Orthorhombic Cd4ZnS5 from first principles

This crystal was built from Cd4ZnTe5 (Imm2; itself made from CdTe by substitution) by replacing Te by S.

Method
Structure relaxed by PBE in our DFT code. Also run on that structure: LDA (VASP). Relaxed separately: the machine-learned potential PET-MAD-S 1.6.

Computing times, on virtual CPUs of a shared Intel Xeon (Granite Rapids) server
Method | k-points | One run
PBE (our DFT code) | 7×7×7 | 4.9 min on 1 CPU
LDA (VASP) | 7×7×7 | not given
PET-MAD-S 1.6 | n/a | under 1 s on 1 CPU
One run is the wall time to compute the 10-atom cell from scratch, at fixed geometry with those k-points, plus any analysis of its bands, orbitals and charges, which differs between methods.

The formation energy's elemental references include the S8 molecule.

Properties
Property | PBE | PET-MAD-S 1.6 | LDA
Band gap (eV) | 1.14 | n/a | 0.89
Formation energy (eV/atom) | −0.682 | −0.859 | n/a
Volume per atom (Å³) | 24.74 | 24.08 | n/a
Bulk modulus (GPa) | 56 | 62 | n/a
Harmonic-mean electron mass (m_e) | 0.128 | n/a | 0.103
Harmonic-mean hole mass (m_e) | 0.31 | n/a | 0.26

In PBE the gap is direct; the valence edge is mainly S p; the conduction edge is mainly Cd s and S s.

Experiment
A sample of this composition has been made, with a cell that fits P63mc (Raviprakash et al., 2009).

Stability
At 0 K, PBE finds no imaginary vibration at the zone centre.

Structure
data_Cd4ZnS5
_symmetry_space_group_name_H-M 'Imm2'
_symmetry_Int_Tables_number 44
_cell_length_a 4.108
_cell_length_b 20.639
_cell_length_c 5.836
_cell_angle_alpha 90
_cell_angle_beta 90
_cell_angle_gamma 90
loop_
_atom_site_label
_atom_site_fract_x
_atom_site_fract_y
_atom_site_fract_z
Zn1 0.5 0 0.4965
Cd1 0 0.3029 0.0008
Cd2 0 0.0954 0.9982
S1 0 0.1995 0.7597
S2 0 0.4069 0.7606
S3 0 0 0.7152

Zn has 4 S at 2.36 to 2.42 Å; Cd has 4 S at 2.55 to 2.57 Å.